Relaxed structures: WMoTe4

One point defect at a time was put into WMoTe4: Te-on-Mo antisite; Te vacancy (next to 3 W); Te interstitial. The perfect cell has 24 atoms. Its lattice was held, and the atoms relaxed.

A neutral Te interstitial in WMoTe4 (P-6m2), 24-atom cell, relaxed in rev-vdW-DF2 (VASP):
{"group": "P3m1", "cell": {"a": 7.07, "c": 14.089}, "sites": [["Mo", "1b", "1/3", "2/3", 0.5295], ["Mo", "3d", 0.3372, 0.1686, 0.5212], ["Te", "1a", 0, 0, 0.2513], ["Te", "1b", "1/3", "2/3", 0.1131], ["Te", "1b", "1/3", "2/3", 0.8498], ["Te", "1c", "2/3", "1/3", 0.3886], ["Te", "1c", "2/3", "1/3", 0.6489], ["Te", "3d", 0.1645, 0.329, 0.6489], ["Te", "3d", 0.1718, 0.3436, 0.3989], ["Te", "3d", 0.3277, 0.1638, 0.8501], ["Te", "3d", 0.3453, 0.1727, 0.1016], ["W", "1c", "2/3", "1/3", 0.9698], ["W", "3d", 0.1697, 0.3393, 0.979]]}
